Relaxed structures: Ti2PdPtGeSi

In Ti2PdPtGeSi, every Ti atom was replaced by Zr or Hf. Each began in the structure of Ti2PdPtGeSi, and the atoms and the lattice relaxed within its symmetry.

Ti2PdPtGeSi (Pmm2), relaxed in PBE (VASP):
{"group": "Pmm2", "cell": {"a": 4.187, "b": 4.196, "c": 5.934}, "sites": [["Ge", "1d", 0.5, 0.5, 0.9981], ["Pd", "1b", 0, 0.5, 0.7432], ["Pt", "1c", 0.5, 0, 0.2579], ["Si", "1a", 0, 0, 0.5005], ["Ti", "1a", 0, 0, 0.9991], ["Ti", "1d", 0.5, 0.5, 0.5013]]}

Ti2PdPtGeSi (Pmm2), relaxed in PBEsol (CP2K):
{"group": "Pmm2", "cell": {"a": 4.156, "b": 4.166, "c": 5.89}, "sites": [["Ge", "1d", 0.5, 0.5, 0.9982], ["Pd", "1b", 0, 0.5, 0.7431], ["Pt", "1c", 0.5, 0, 0.2579], ["Si", "1a", 0, 0, 0.5005], ["Ti", "1a", 0, 0, 0.9987], ["Ti", "1d", 0.5, 0.5, 0.5016]]}

Zr2PdPtGeSi (Pmm2), relaxed in PBEsol (CP2K):
{"group": "Pmm2", "cell": {"a": 4.307, "b": 4.323, "c": 6.105}, "sites": [["Ge", "1d", 0.5, 0.5, 0.9996], ["Pd", "1b", 0, 0.5, 0.7446], ["Pt", "1c", 0.5, 0, 0.2567], ["Si", "1a", 0, 0, 0.499], ["Zr", "1a", 0, 0, 0.9976], ["Zr", "1d", 0.5, 0.5, 0.5025]]}

Hf2PdPtGeSi (Pmm2), relaxed in PBEsol (CP2K):
{"group": "Pmm2", "cell": {"a": 4.283, "b": 4.296, "c": 6.067}, "sites": [["Ge", "1d", 0.5, 0.5, 0.9986], ["Hf", "1a", 0, 0, 0.9981], ["Hf", "1d", 0.5, 0.5, 0.502], ["Pd", "1b", 0, 0.5, 0.7445], ["Pt", "1c", 0.5, 0, 0.2566], ["Si", "1a", 0, 0, 0.5001]]}

Zr2PdPtGeSi (Pmm2), held on the lattice of Ti2PdPtGeSi, relaxed in PBE (VASP):
{"group": "Pmm2", "cell": {"a": 4.187, "b": 4.196, "c": 5.934}, "sites": [["Ge", "1d", 0.5, 0.5, 0.9998], ["Pd", "1b", 0, 0.5, 0.7449], ["Pt", "1c", 0.5, 0, 0.2562], ["Si", "1a", 0, 0, 0.4989], ["Zr", "1a", 0, 0, 0.9959], ["Zr", "1d", 0.5, 0.5, 0.5042]]}

Zr2PdPtGeSi (Pmm2), held on the lattice of Ti2PdPtGeSi, relaxed in PBEsol (CP2K):
{"group": "Pmm2", "cell": {"a": 4.156, "b": 4.166, "c": 5.89}, "sites": [["Ge", "1d", 0.5, 0.5, 0.0001], ["Pd", "1b", 0, 0.5, 0.7449], ["Pt", "1c", 0.5, 0, 0.2563], ["Si", "1a", 0, 0, 0.4987], ["Zr", "1a", 0, 0, 0.9956], ["Zr", "1d", 0.5, 0.5, 0.5045]]}
